Relaxed structures: Te

Shear strain was applied to pure Te between [110] and [001]. The strain is the decrease of the right angle between them, in hundredths of a radian. Only the atoms relaxed in the strained cells.

Te (Pm-3m), +1.5% shear strain between [110] and [001], relaxed in PBEsol (VASP):
{"group": "C2/m", "cell": {"a": 4.457, "b": 4.457, "c": 3.152, "beta": 90.86}, "sites": [["Te", "2c", 0, 0, 0.5]]}

Te (Pm-3m), +3% shear strain between [110] and [001], relaxed in PBEsol (VASP):
{"group": "C2/m", "cell": {"a": 4.457, "b": 4.457, "c": 3.152, "beta": 91.72}, "sites": [["Te", "2c", 0, 0, 0.5]]}

Te (Pm-3m), +4.5% shear strain between [110] and [001], relaxed in PBEsol (VASP):
{"group": "C2/m", "cell": {"a": 4.458, "b": 4.457, "c": 3.153, "beta": 92.58}, "sites": [["Te", "2c", 0, 0, 0.5]]}
